Relaxed structures: WMoSiN

A uniaxial stress strained WMoSiN along [010]. Positive strain is tensile. Indices refer to the conventional cell of the ordered crystal (Pmm2). The atoms and the rest of the lattice relaxed, so that the only stress is the imposed one.

WMoSiN (Pmm2), +1% uniaxial strain along [010], relaxed in PBE (VASP):
{"group": "Pmm2", "cell": {"a": 2.804, "b": 3.019, "c": 6.151}, "sites": [["Mo", "1d", 0.5, 0.5, 0.2299], ["N", "1b", 0, 0.5, 0.5035], ["Si", "1a", 0, 0, 0.9806], ["W", "1c", 0.5, 0, 0.6193]]}

WMoSiN (Pmm2), +1% uniaxial strain along [010], relaxed in PBEsol (GPAW):
{"group": "Pmm2", "cell": {"a": 2.776, "b": 2.973, "c": 6.137}, "sites": [["Mo", "1d", 0.5, 0.5, 0.2321], ["N", "1b", 0, 0.5, 0.5029], ["Si", "1a", 0, 0, 0.9794], ["W", "1c", 0.5, 0, 0.6188]]}

WMoSiN (Pmm2), +2% uniaxial strain along [010], relaxed in PBE (VASP):
{"group": "Pmm2", "cell": {"a": 2.799, "b": 3.049, "c": 6.129}, "sites": [["Mo", "1d", 0.5, 0.5, 0.2291], ["N", "1b", 0, 0.5, 0.5042], ["Si", "1a", 0, 0, 0.9812], ["W", "1c", 0.5, 0, 0.6188]]}

WMoSiN (Pmm2), +2% uniaxial strain along [010], relaxed in PBEsol (GPAW):
{"group": "Pmm2", "cell": {"a": 2.769, "b": 3.002, "c": 6.119}, "sites": [["Mo", "1d", 0.5, 0.5, 0.2315], ["N", "1b", 0, 0.5, 0.5037], ["Si", "1a", 0, 0, 0.9799], ["W", "1c", 0.5, 0, 0.6182]]}

WMoSiN (Pmm2), +3% uniaxial strain along [010], relaxed in PBE (VASP):
{"group": "Pmm2", "cell": {"a": 2.792, "b": 3.078, "c": 6.111}, "sites": [["Mo", "1d", 0.5, 0.5, 0.2285], ["N", "1b", 0, 0.5, 0.5049], ["Si", "1a", 0, 0, 0.9816], ["W", "1c", 0.5, 0, 0.6183]]}

WMoSiN (Pmm2), +3% uniaxial strain along [010], relaxed in PBEsol (GPAW):
{"group": "Pmm2", "cell": {"a": 2.763, "b": 3.032, "c": 6.1}, "sites": [["Mo", "1d", 0.5, 0.5, 0.2309], ["N", "1b", 0, 0.5, 0.5044], ["Si", "1a", 0, 0, 0.9804], ["W", "1c", 0.5, 0, 0.6176]]}

WMoSiN (Pmm2), +3% uniaxial strain along [010], other dimensions held, relaxed in PBE (VASP):
{"group": "Pmm2", "cell": {"a": 2.812, "b": 3.078, "c": 6.165}, "sites": [["Mo", "1d", 0.5, 0.5, 0.2296], ["N", "1b", 0, 0.5, 0.5043], ["Si", "1a", 0, 0, 0.9817], ["W", "1c", 0.5, 0, 0.6177]]}

WMoSiN (Pmm2), +3% uniaxial strain along [010], other dimensions held, relaxed in PBEsol (GPAW):
{"group": "Pmm2", "cell": {"a": 2.782, "b": 3.032, "c": 6.16}, "sites": [["Mo", "1d", 0.5, 0.5, 0.2321], ["N", "1b", 0, 0.5, 0.5038], ["Si", "1a", 0, 0, 0.9804], ["W", "1c", 0.5, 0, 0.617]]}
